Relaxed structures: ZrNb4VN6

In ZrNb4VN6, every V atom was replaced by Al, Cr or Ta. Each began in the structure of ZrNb4VN6, and the atoms and the lattice relaxed within its symmetry.

ZrNb4TaN6 (P3m1), unstable to distortion according to a learned potential, relaxed in PBEsol (VASP):
{"group": "P3m1", "cell": {"a": 3.113, "c": 15.288}, "sites": [["N", "1a", 0, 0, 0.327], ["N", "1a", 0, 0, 0.8375], ["N", "1b", "1/3", "2/3", 0.0011], ["N", "1b", "1/3", "2/3", 0.4953], ["N", "1c", "2/3", "1/3", 0.1677], ["N", "1c", "2/3", "1/3", 0.6715], ["Nb", "1a", 0, 0, 0.0833], ["Nb", "1b", "1/3", "2/3", 0.7536], ["Nb", "1c", "2/3", "1/3", 0.4134], ["Nb", "1c", "2/3", "1/3", 0.9181], ["Ta", "1b", "1/3", "2/3", 0.248], ["Zr", "1a", 0, 0, 0.5835]]}
